Relaxed structures: NbO2

In NbO2, one Nb atom in 8 was replaced by V, Ta or Bi. All runs used one cell of 24 atoms, in which the atoms and the lattice relaxed.

NbO2 (I41/a), relaxed in PBE (VASP):
{"group": "I4_1/a", "origin": 2, "cell": {"a": 9.714, "c": 6.042}, "sites": [["Nb", "16f", 0.0118, 0.4934, 0.2761], ["O", "16f", 0.1034, 0.0987, 0.0099], ["O", "16f", 0.1083, 0.115, 0.4836]]}

V substituting for Nb in NbO2 (I41/a), 1 in 8, spin-polarized, relaxed in PBE (VASP):
24
Lattice="0.0069 0.0027 -6.0308 4.8424 -4.8452 -3.0188 -4.8429 -4.8525 -3.0076" pbc="T T T"
Nb 0.08 -7.342 -10.017
O -0.978 -8.236 -8.397
O 0.992 -6.308 -8.389
Nb -2.368 -4.745 -8.435
Nb 2.343 -4.955 -8.153
O -1.47 -5.811 -6.854
O 3.411 -5.829 -6.782
O -3.379 -3.896 -6.755
O 1.425 -3.849 -6.788
Nb -0.07 -7.2 -6.666
Nb -0.008 -2.435 -6.584
O -1.072 -8.372 -5.373
O 1.071 -6.169 -5.373
O -0.981 -3.45 -5.267
O 0.992 -1.39 -5.284
Nb -2.473 -4.962 -5.165
Nb 2.51 -4.733 -5.138
O -3.485 -3.779 -3.899
O 3.415 -5.851 -3.774
O 1.445 -3.856 -3.768
O -1.338 -5.904 -3.687
V 0.005 -2.423 -3.716
O -0.99 -3.372 -2.201
O 0.992 -1.477 -2.191

Ta substituting for Nb in NbO2 (I41/a), 1 in 8, relaxed in PBE (VASP):
24
Lattice="0 -0.0013 -6.0442 4.8884 -4.8795 -3.0231 -4.8356 -4.8267 -3.0232" pbc="T T T"
O -1.008 -8.383 -11.227
Nb 0.17 -7.344 -9.974
Nb 2.398 -4.969 -8.489
Nb -2.368 -4.769 -8.481
O -0.948 -8.231 -8.376
O 1.028 -6.322 -8.253
O 1.489 -3.842 -6.867
O 3.414 -5.882 -6.765
O -1.435 -5.849 -6.846
Nb -0.085 -7.21 -6.655
O -3.363 -3.818 -6.743
Nb 0.157 -2.482 -6.668
O 1.089 -6.171 -5.405
O -1.024 -3.515 -5.362
Nb -2.467 -4.939 -5.115
Nb 2.529 -4.77 -5.124
O 1.043 -1.33 -5.114
O 3.598 -5.93 -3.869
O -3.535 -3.779 -3.861
Ta -0.122 -2.374 -3.887
O -1.273 -5.904 -3.698
O 1.335 -3.809 -3.723
O 0.987 -1.485 -2.354
O -0.974 -3.383 -2.229

Bi substituting for Nb in NbO2 (I41/a), 1 in 8, relaxed in PBE (VASP):
24
Lattice="0.0232 -0.017 -6.2622 4.9234 -4.8888 -3.1637 -4.9044 -4.8935 -3.1264" pbc="T T T"
Nb 0.087 -7.446 -10.4
O 3.518 -6.001 -10.046
Nb -2.409 -4.863 -8.809
Nb 2.328 -5.089 -8.748
O -0.956 -8.366 -8.614
O 0.941 -6.365 -8.604
O -1.506 -5.932 -7.104
O 3.225 -5.705 -7.065
Nb 0.126 -2.589 -7.137
O -3.479 -3.991 -7.022
O 1.463 -3.938 -6.933
Nb -0.095 -7.279 -6.835
O 1.113 -1.364 -5.8
O -0.986 -3.529 -5.674
O -1.124 -8.407 -5.454
O 1.089 -6.289 -5.506
Nb 2.634 -4.838 -5.362
Nb -2.376 -4.851 -5.333
O -3.483 -3.756 -4.016
Bi 0.058 -2.229 -4.008
O 1.523 -3.948 -3.943
O -1.31 -5.923 -3.844
O -1.008 -3.45 -2.232
O 1.133 -1.442 -2.139
